Relaxed structures: InSnSb

In InSnSb, a fraction x of the Sn atoms was replaced by Ge. Every composition used one cell of 9 atoms with 3 of these sites, and the atoms and the lattice relaxed.

InSnSb (P3m1), relaxed in r2SCAN (our DFT code):
{"group": "P3m1", "cell": {"a": 4.289, "c": 5.511}, "sites": [["In", "1a", 0, 0, 0.9986], ["Sb", "1c", "2/3", "1/3", 0.337], ["Sn", "1b", "1/3", "2/3", 0.6377]]}

InSnSb (P3m1), relaxed in vdW-DF3-opt1 (Quantum ESPRESSO):
{"group": "P3m1", "cell": {"a": 4.265, "c": 5.456}, "sites": [["In", "1a", 0, 0, 0.0028], ["Sb", "1c", "2/3", "1/3", 0.6658], ["Sn", "1b", "1/3", "2/3", 0.3581]]}

InSnSb (P3m1), relaxed in PBEsol+D3(BJ) (GPAW):
{"group": "P3m1", "cell": {"a": 4.163, "c": 5.329}, "sites": [["In", "1a", 0, 0, 0.0042], ["Sb", "1c", "2/3", "1/3", 0.6708], ["Sn", "1b", "1/3", "2/3", 0.3517]]}

InSnSb (P3m1), relaxed in HSE06 (our DFT code):
{"group": "P3m1", "cell": {"a": 4.279, "c": 5.545}, "sites": [["In", "1a", 0, 0, 0.9994], ["Sb", "1c", "2/3", "1/3", 0.34], ["Sn", "1b", "1/3", "2/3", 0.6339]]}

In3Sn2GeSb3 (R3), relaxed in PBEsol (our DFT code):
{"group": "R3", "cell": {"a": 7.256, "c": 16.114}, "sites": [["Ge", "3a", 0, 0, 0.543], ["In", "9b", 0.0062, 0.6887, 0.6628], ["Sb", "9b", 0.0153, 0.3438, 0.1144], ["Sn", "3a", 0, 0, 0.2183], ["Sn", "3a", 0, 0, 0.8805]]}

In3Sn2GeSb3 (R3), relaxed in vdW-DF3-opt1 (Quantum ESPRESSO):
{"group": "R3", "cell": {"a": 7.293, "c": 16.209}, "sites": [["Ge", "3a", 0, 0, 0.209], ["In", "9b", 0.006, 0.6883, 0.3295], ["Sb", "9b", 0.0151, 0.3437, 0.7815], ["Sn", "3a", 0, 0, 0.5466], ["Sn", "3a", 0, 0, 0.8845]]}

In3Sn2GeSb3 (R3), relaxed in PBEsol+D3(BJ) (GPAW):
{"group": "R3", "cell": {"a": 7.123, "c": 15.785}, "sites": [["Ge", "3a", 0, 0, 0.2118], ["In", "9b", 0.007, 0.6894, 0.3291], ["Sb", "9b", 0.016, 0.3432, 0.7796], ["Sn", "3a", 0, 0, 0.5481], ["Sn", "3a", 0, 0, 0.8873]]}

In3Sn2GeSb3 (R3), relaxed in HSE06 (our DFT code):
{"group": "R3", "cell": {"a": 7.31, "c": 16.513}, "sites": [["Ge", "3a", 0, 0, 0.2062], ["In", "9b", 0.0042, 0.6858, 0.33], ["Sb", "9b", 0.0142, 0.3445, 0.7837], ["Sn", "3a", 0, 0, 0.545], ["Sn", "3a", 0, 0, 0.8811]]}

In3SnGe2Sb3 (R3), relaxed in PBEsol (our DFT code):
{"group": "R3", "cell": {"a": 7.143, "c": 16.018}, "sites": [["Ge", "3a", 0, 0, 0.547], ["Ge", "3a", 0, 0, 0.8767], ["In", "9b", 0.0214, 0.6826, 0.6599], ["Sb", "9b", 0.0036, 0.3494, 0.1176], ["Sn", "3a", 0, 0, 0.2172]]}

In3SnGe2Sb3 (R3), relaxed in vdW-DF3-opt1 (Quantum ESPRESSO):
{"group": "R3", "cell": {"a": 7.176, "c": 16.137}, "sites": [["Ge", "3a", 0, 0, 0.5459], ["Ge", "3a", 0, 0, 0.8763], ["In", "9b", 0.0202, 0.6825, 0.6601], ["Sb", "9b", 0.0032, 0.349, 0.1181], ["Sn", "3a", 0, 0, 0.2165]]}

In3SnGe2Sb3 (R3), relaxed in PBEsol+D3(BJ) (GPAW):
{"group": "R3", "cell": {"a": 7.017, "c": 15.663}, "sites": [["Ge", "3a", 0, 0, 0.2112], ["Ge", "3a", 0, 0, 0.8828], ["In", "9b", 0.0223, 0.682, 0.9932], ["Sb", "9b", 0.0049, 0.3495, 0.4492], ["Sn", "3a", 0, 0, 0.5522]]}

In3SnGe2Sb3 (R3), relaxed in HSE06 (our DFT code):
{"group": "R3", "cell": {"a": 7.19, "c": 16.438}, "sites": [["Ge", "3a", 0, 0, 0.2078], ["Ge", "3a", 0, 0, 0.8759], ["In", "9b", 0.0185, 0.6831, 0.9937], ["Sb", "9b", 0.0016, 0.3481, 0.4536], ["Sn", "3a", 0, 0, 0.5478]]}

InGeSb (P3m1), relaxed in r2SCAN (our DFT code):
{"group": "P3m1", "cell": {"a": 4.085, "c": 5.4}, "sites": [["Ge", "1b", "1/3", "2/3", 0.3647], ["In", "1a", 0, 0, 0.0274], ["Sb", "1c", "2/3", "1/3", 0.6346]]}

InGeSb (P3m1), relaxed in PBEsol (our DFT code):
{"group": "P3m1", "cell": {"a": 4.05, "c": 5.318}, "sites": [["Ge", "1b", "1/3", "2/3", 0.36], ["In", "1a", 0, 0, 0.0281], ["Sb", "1c", "2/3", "1/3", 0.6386]]}

InGeSb (P3m1), relaxed in vdW-DF3-opt1 (Quantum ESPRESSO):
{"group": "P3m1", "cell": {"a": 4.069, "c": 5.361}, "sites": [["Ge", "1b", "1/3", "2/3", 0.6378], ["In", "1a", 0, 0, 0.9729], ["Sb", "1c", "2/3", "1/3", 0.3627]]}

InGeSb (P3m1), relaxed in PBEsol+D3(BJ) (GPAW):
{"group": "P3m1", "cell": {"a": 3.982, "c": 5.199}, "sites": [["Ge", "1b", "1/3", "2/3", 0.3549], ["In", "1a", 0, 0, 0.0276], ["Sb", "1c", "2/3", "1/3", 0.6442]]}

InGeSb (P3m1), relaxed in HSE06 (our DFT code):
{"group": "P3m1", "cell": {"a": 4.076, "c": 5.457}, "sites": [["Ge", "1b", "1/3", "2/3", 0.631], ["In", "1a", 0, 0, 0.9737], ["Sb", "1c", "2/3", "1/3", 0.3687]]}
